Relaxed structures: YSi

Biaxial strain was applied to YSi in the (100) plane. Positive strain is tensile. The atoms and the rest of the lattice relaxed, so that the only stress is the imposed one.

YSi (Cmcm), -1.5% biaxial strain in the (100) plane, relaxed in r2SCAN (our DFT code):
{"group": "Cmcm", "cell": {"a": 4.327, "b": 10.406, "c": 3.781}, "sites": [["Si", "4c", 0, 0.4239, 0.75], ["Y", "4c", 0, 0.1405, 0.75]]}

YSi (Cmcm), -1.5% biaxial strain in the (100) plane, relaxed in PBEsol (our DFT code):
{"group": "Cmcm", "cell": {"a": 4.278, "b": 10.301, "c": 3.747}, "sites": [["Si", "4c", 0, 0.4232, 0.75], ["Y", "4c", 0, 0.1403, 0.75]]}

YSi (Cmcm), -1.5% biaxial strain in the (100) plane, relaxed in HSE06 (our DFT code):
{"group": "Cmcm", "cell": {"a": 4.321, "b": 10.387, "c": 3.762}, "sites": [["Si", "4c", 0, 0.4236, 0.75], ["Y", "4c", 0, 0.1403, 0.75]]}

YSi (Cmcm), +1.5% biaxial strain in the (100) plane, relaxed in r2SCAN (our DFT code):
{"group": "Cmcm", "cell": {"a": 4.248, "b": 10.723, "c": 3.896}, "sites": [["Si", "4c", 0, 0.4248, 0.75], ["Y", "4c", 0, 0.1405, 0.75]]}

YSi (Cmcm), +1.5% biaxial strain in the (100) plane, relaxed in PBEsol (our DFT code):
{"group": "Cmcm", "cell": {"a": 4.194, "b": 10.615, "c": 3.861}, "sites": [["Si", "4c", 0, 0.4243, 0.75], ["Y", "4c", 0, 0.1406, 0.75]]}

YSi (Cmcm), +1.5% biaxial strain in the (100) plane, relaxed in HSE06 (our DFT code):
{"group": "Cmcm", "cell": {"a": 4.238, "b": 10.704, "c": 3.876}, "sites": [["Si", "4c", 0, 0.4247, 0.75], ["Y", "4c", 0, 0.1405, 0.75]]}

YSi (Cmcm), +3% biaxial strain in the (100) plane, relaxed in r2SCAN (our DFT code):
{"group": "Cmcm", "cell": {"a": 4.209, "b": 10.881, "c": 3.953}, "sites": [["Si", "4c", 0, 0.425, 0.75], ["Y", "4c", 0, 0.1401, 0.75]]}

YSi (Cmcm), +3% biaxial strain in the (100) plane, relaxed in PBEsol (our DFT code):
{"group": "Cmcm", "cell": {"a": 4.152, "b": 10.772, "c": 3.918}, "sites": [["Si", "4c", 0, 0.4248, 0.75], ["Y", "4c", 0, 0.1404, 0.75]]}

YSi (Cmcm), +3% biaxial strain in the (100) plane, relaxed in vdW-DF3-opt2 (Quantum ESPRESSO):
{"group": "Cmcm", "cell": {"a": 4.177, "b": 10.825, "c": 3.94}, "sites": [["Si", "4c", 0, 0.4235, 0.75], ["Y", "4c", 0, 0.1405, 0.75]]}

YSi (Cmcm), +3% biaxial strain in the (100) plane, relaxed in HSE06 (our DFT code):
{"group": "Cmcm", "cell": {"a": 4.199, "b": 10.862, "c": 3.934}, "sites": [["Si", "4c", 0, 0.425, 0.75], ["Y", "4c", 0, 0.1402, 0.75]]}

YSi (Cmcm), +3% biaxial strain in the (100) plane, relaxed in LDA (CP2K):
{"group": "Cmcm", "cell": {"a": 4.115, "b": 10.679, "c": 3.882}, "sites": [["Si", "4c", 0, 0.4243, 0.75], ["Y", "4c", 0, 0.1407, 0.75]]}

YSi (Cmcm), +3% biaxial strain in the (100) plane, other dimensions held, relaxed in r2SCAN (our DFT code):
{"group": "Cmcm", "cell": {"a": 4.287, "b": 10.881, "c": 3.953}, "sites": [["Si", "4c", 0, 0.4247, 0.75], ["Y", "4c", 0, 0.1398, 0.75]]}

YSi (Cmcm), +3% biaxial strain in the (100) plane, other dimensions held, relaxed in PBEsol (our DFT code):
{"group": "Cmcm", "cell": {"a": 4.236, "b": 10.772, "c": 3.918}, "sites": [["Si", "4c", 0, 0.4244, 0.75], ["Y", "4c", 0, 0.1398, 0.75]]}

YSi (Cmcm), +3% biaxial strain in the (100) plane, other dimensions held, relaxed in HSE06 (our DFT code):
{"group": "Cmcm", "cell": {"a": 4.278, "b": 10.862, "c": 3.934}, "sites": [["Si", "4c", 0, 0.4247, 0.75], ["Y", "4c", 0, 0.1398, 0.75]]}
